Relaxed structures: LiLa2FeO6

In LiLa2FeO6, one Fe atom in 4 was replaced by Zn or In. All runs used one cell of 40 atoms, in which the atoms and the lattice relaxed.

Zn substituting for Fe in LiLa2FeO6 (R-3), 1 in 4, spin-polarized, not the ground state, relaxed in r2SCAN:
{"group": "R-3", "cell": {"a": 11.004, "c": 12.998}, "sites": [["Fe", "9d", 0, 0.5, 0.5], ["La", "6c", 0, 0, 0.2533], ["La", "18f", 0.0031, 0.5011, 0.7517], ["Li", "3a", 0, 0, 0], ["Li", "9e", 0, 0.5, 0], ["O", "18f", 0.0086, 0.2801, 0.7547], ["O", "18f", 0.0131, 0.7832, 0.7507], ["O", "18f", 0.0504, 0.8837, 0.417], ["O", "18f", 0.0652, 0.1764, 0.9137], ["Zn", "3b", 0, 0, 0.5]]}

Zn substituting for Fe in LiLa2FeO6 (R-3), 1 in 4, spin-polarized, not the ground state, relaxed in PBEsol:
{"group": "R-3", "cell": {"a": 10.926, "c": 12.889}, "sites": [["Fe", "9d", 0, 0.5, 0.5], ["La", "6c", 0, 0, 0.2542], ["La", "18f", 0.0022, 0.5008, 0.7518], ["Li", "3a", 0, 0, 0], ["Li", "9e", 0, 0.5, 0], ["O", "18f", 0.008, 0.2805, 0.7543], ["O", "18f", 0.0118, 0.7829, 0.7509], ["O", "18f", 0.0496, 0.8834, 0.4155], ["O", "18f", 0.064, 0.1762, 0.9142], ["Zn", "3b", 0, 0, 0.5]]}

Zn substituting for Fe in LiLa2FeO6 (R-3), 1 in 4, spin-polarized, not the ground state, relaxed in r2SCAN+rVV10:
{"group": "R-3", "cell": {"a": 10.948, "c": 12.961}, "sites": [["Fe", "9d", 0, 0.5, 0.5], ["La", "6c", 0, 0, 0.2531], ["La", "18f", 0.003, 0.5009, 0.7517], ["Li", "3a", 0, 0, 0], ["Li", "9e", 0, 0.5, 0], ["O", "18f", 0.0079, 0.2781, 0.7545], ["O", "18f", 0.0122, 0.7811, 0.7506], ["O", "18f", 0.0522, 0.8852, 0.4169], ["O", "18f", 0.0665, 0.1757, 0.9137], ["Zn", "3b", 0, 0, 0.5]]}

Zn substituting for Fe in LiLa2FeO6 (R-3), 1 in 4, spin-polarized, not the ground state, relaxed in HSE06:
{"group": "R-3", "cell": {"a": 11.027, "c": 12.953}, "sites": [["Fe", "9d", 0, 0.5, 0.5], ["La", "6c", 0, 0, 0.2524], ["La", "18f", 0.005, 0.5012, 0.7517], ["Li", "3a", 0, 0, 0], ["Li", "9e", 0, 0.5, 0], ["O", "18f", 0.0097, 0.2825, 0.7552], ["O", "18f", 0.0149, 0.7873, 0.7503], ["O", "18f", 0.0478, 0.8799, 0.4187], ["O", "18f", 0.0642, 0.1774, 0.9137], ["Zn", "3b", 0, 0, 0.5]]}

In substituting for Fe in LiLa2FeO6 (R-3), 1 in 4, spin-polarized, not the ground state, relaxed in r2SCAN:
{"group": "R-3", "cell": {"a": 11.068, "c": 13.19}, "sites": [["Fe", "9d", 0, 0.5, 0.5], ["In", "3b", 0, 0, 0.5], ["La", "6c", 0, 0, 0.2518], ["La", "18f", 0.0109, 0.504, 0.7512], ["Li", "3a", 0, 0, 0], ["Li", "9e", 0, 0.5, 0], ["O", "18f", 0.0039, 0.28, 0.7626], ["O", "18f", 0.0195, 0.7886, 0.7469], ["O", "18f", 0.0407, 0.8706, 0.4112], ["O", "18f", 0.072, 0.1764, 0.9143]]}

In substituting for Fe in LiLa2FeO6 (R-3), 1 in 4, spin-polarized, not the ground state, relaxed in PBEsol:
{"group": "R-3", "cell": {"a": 11.005, "c": 13.061}, "sites": [["Fe", "9d", 0, 0.5, 0.5], ["In", "3b", 0, 0, 0.5], ["La", "6c", 0, 0, 0.2532], ["La", "18f", 0.012, 0.5041, 0.7515], ["Li", "3a", 0, 0, 0], ["Li", "9e", 0, 0.5, 0], ["O", "18f", 0.0026, 0.2798, 0.7635], ["O", "18f", 0.0201, 0.7897, 0.7456], ["O", "18f", 0.0378, 0.8674, 0.4098], ["O", "18f", 0.0726, 0.176, 0.9148]]}

In substituting for Fe in LiLa2FeO6 (R-3), 1 in 4, spin-polarized, not the ground state, relaxed in r2SCAN+rVV10:
{"group": "R-3", "cell": {"a": 11.017, "c": 13.139}, "sites": [["Fe", "9d", 0, 0.5, 0.5], ["In", "3b", 0, 0, 0.5], ["La", "6c", 0, 0, 0.2515], ["La", "18f", 0.0106, 0.5039, 0.7513], ["Li", "3a", 0, 0, 0], ["Li", "9e", 0, 0.5, 0], ["O", "18f", 0.0037, 0.2787, 0.762], ["O", "18f", 0.0189, 0.7869, 0.7468], ["O", "18f", 0.0423, 0.8715, 0.4113], ["O", "18f", 0.0726, 0.1756, 0.9141]]}

In substituting for Fe in LiLa2FeO6 (R-3), 1 in 4, spin-polarized, not the ground state, relaxed in HSE06:
{"group": "R-3", "cell": {"a": 11.056, "c": 13.188}, "sites": [["Fe", "9d", 0, 0.5, 0.5], ["In", "3b", 0, 0, 0.5], ["La", "6c", 0, 0, 0.2523], ["La", "18f", 0.0121, 0.504, 0.7512], ["Li", "3a", 0, 0, 0], ["Li", "9e", 0, 0.5, 0], ["O", "18f", 0.0036, 0.2813, 0.7643], ["O", "18f", 0.021, 0.7911, 0.7468], ["O", "18f", 0.0387, 0.8701, 0.4112], ["O", "18f", 0.0722, 0.1774, 0.9144]]}
